Computed properties of KYSiSe4 (P21)

This crystal was built from KYSiS4 (P21) by replacing S by Se.

We optimised the atoms and lattice with plane-wave HSE06 in VASP, keeping the symmetry. We then ran G0W0@r2SCAN (VASP) on the result. For comparison we relaxed it with r2SCAN (VASP).

Computing times, on virtual CPUs of a shared Intel Xeon server
Method | k-points | One run
HSE06 (VASP) | 3×3×2 | 11 min on 16 CPUs
r2SCAN (VASP) | 5×4×3 | 2.7 min on 6 CPUs
r2SCAN50 (VASP) | 3×2×2 | 7.8 min on 12 CPUs
G0W0@r2SCAN (VASP) | 2×2×2 | 20 min on 16 CPUs
evGW@r2SCAN (VASP) | 2×2×2 | 36 min on 16 CPUs
One run is the wall time to compute the 14-atom cell from scratch, at fixed geometry with those k-points, plus any analysis of its bands, orbitals and charges, which differs between methods. Semilocal runs correct the energies, forces and stresses of HSE06 (VASP) for a coarse k-mesh, and a single run's time leaves them out.

The G0W0@r2SCAN gap is rough, as its basis and k-mesh aren't fully converged. The HSE06 k-mesh is coarse, which can put its gap about 0.05 eV off.

Method | Band gap (eV) | Formation energy (eV/atom) | Volume per atom (Å³) | Harmonic-mean electron mass (m_e)
HSE06 | 3.25 | −1.401 | 28.57 | n/a
G0W0@r2SCAN | 3.79 | n/a | n/a | n/a
r2SCAN | 2.68 | −1.436 | 28.27 | 1.039

In HSE06 the valence edge is mainly Se p. evGW@r2SCAN tends to overestimate gaps. The self-consistent evGW@r2SCAN in the program VASP gives a band gap of 4.10 eV. r2SCAN50 typically makes a semiconductor's gap 2.2 eV too wide. The hybrid r2SCAN50 in the program VASP disagrees on the band gap, giving 5.78 eV.

At 0 K, the machine-learned potential MACE-MPA-0 finds no imaginary vibration in a supercell of 56 atoms.

data_KYSiSe4
_symmetry_space_group_name_H-M 'P21'
_symmetry_Int_Tables_number 4
_cell_length_a 6.686
_cell_length_b 6.951
_cell_length_c 9.023
_cell_angle_alpha 90
_cell_angle_beta 107.48
_cell_angle_gamma 90
loop_
_atom_site_label
_atom_site_fract_x
_atom_site_fract_y
_atom_site_fract_z
Si1 0.2782 0.4841 0.1718
Se1 0.0733 0.4225 0.9272
Se2 0.0785 0.4838 0.3316
Se3 0.4804 0.7527 0.2011
Se4 0.526 0.2501 0.2209
K1 0.2411 0.0088 0.437
Y1 0.2688 0.0221 0.95